Relaxed structures: ZnGaAlS4

Hydrostatic pressure was applied to ZnGaAlS4. The atoms and the lattice relaxed at each pressure.

ZnGaAlS4 (I-4), relaxed in LDA (GPAW):
{"group": "I-4", "cell": {"a": 5.184, "c": 10.28}, "sites": [["Al", "2b", 0, 0, 0.5], ["Ga", "2d", 0, 0.5, 0.75], ["S", "8g", 0.2335, 0.2588, 0.3694], ["Zn", "2a", 0, 0, 0]]}

ZnGaAlS4 (I-4), at 0.5 GPa, relaxed in r2SCAN (VASP):
{"group": "I-4", "cell": {"a": 5.283, "c": 10.359}, "sites": [["Al", "2b", 0, 0, 0.5], ["Ga", "2d", 0, 0.5, 0.75], ["S", "8g", 0.2388, 0.2483, 0.371], ["Zn", "2a", 0, 0, 0]]}

ZnGaAlS4 (I-4), at 0.5 GPa, relaxed in PBEsol (VASP):
{"group": "I-4", "cell": {"a": 5.233, "c": 10.308}, "sites": [["Al", "2b", 0, 0, 0.5], ["Ga", "2d", 0, 0.5, 0.75], ["S", "8g", 0.2352, 0.2545, 0.3689], ["Zn", "2a", 0, 0, 0]]}

ZnGaAlS4 (I-4), at 0.5 GPa, relaxed in LDA (GPAW):
{"group": "I-4", "cell": {"a": 5.167, "c": 10.254}, "sites": [["Al", "2b", 0, 0, 0.5], ["Ga", "2d", 0, 0.5, 0.75], ["S", "8g", 0.2324, 0.2601, 0.3689], ["Zn", "2a", 0, 0, 0]]}

ZnGaAlS4 (I-4), at 1 GPa, relaxed in r2SCAN (VASP):
{"group": "I-4", "cell": {"a": 5.267, "c": 10.329}, "sites": [["Al", "2b", 0, 0, 0.5], ["Ga", "2d", 0, 0.5, 0.75], ["S", "8g", 0.2379, 0.2494, 0.3706], ["Zn", "2a", 0, 0, 0]]}

ZnGaAlS4 (I-4), at 1 GPa, relaxed in PBEsol (VASP):
{"group": "I-4", "cell": {"a": 5.214, "c": 10.282}, "sites": [["Al", "2b", 0, 0, 0.5], ["Ga", "2d", 0, 0.5, 0.75], ["S", "8g", 0.2341, 0.2558, 0.3684], ["Zn", "2a", 0, 0, 0]]}

ZnGaAlS4 (I-4), at 1 GPa, relaxed in LDA (GPAW):
{"group": "I-4", "cell": {"a": 5.15, "c": 10.23}, "sites": [["Al", "2b", 0, 0, 0.5], ["Ga", "2d", 0, 0.5, 0.75], ["S", "8g", 0.2314, 0.2612, 0.3685], ["Zn", "2a", 0, 0, 0]]}

ZnGaAlS4 (I-4), at 2 GPa, relaxed in r2SCAN (VASP):
{"group": "I-4", "cell": {"a": 5.233, "c": 10.283}, "sites": [["Al", "2b", 0, 0, 0.5], ["Ga", "2d", 0, 0.5, 0.75], ["S", "8g", 0.236, 0.2516, 0.3698], ["Zn", "2a", 0, 0, 0]]}

ZnGaAlS4 (I-4), at 2 GPa, relaxed in PBEsol (VASP):
{"group": "I-4", "cell": {"a": 5.179, "c": 10.234}, "sites": [["Al", "2b", 0, 0, 0.5], ["Ga", "2d", 0, 0.5, 0.75], ["S", "8g", 0.232, 0.2582, 0.3675], ["Zn", "2a", 0, 0, 0]]}

ZnGaAlS4 (I-4), at 2 GPa, relaxed in LDA (GPAW):
{"group": "I-4", "cell": {"a": 5.119, "c": 10.184}, "sites": [["Al", "2b", 0, 0, 0.5], ["Ga", "2d", 0, 0.5, 0.75], ["S", "8g", 0.2294, 0.2634, 0.3677], ["Zn", "2a", 0, 0, 0]]}
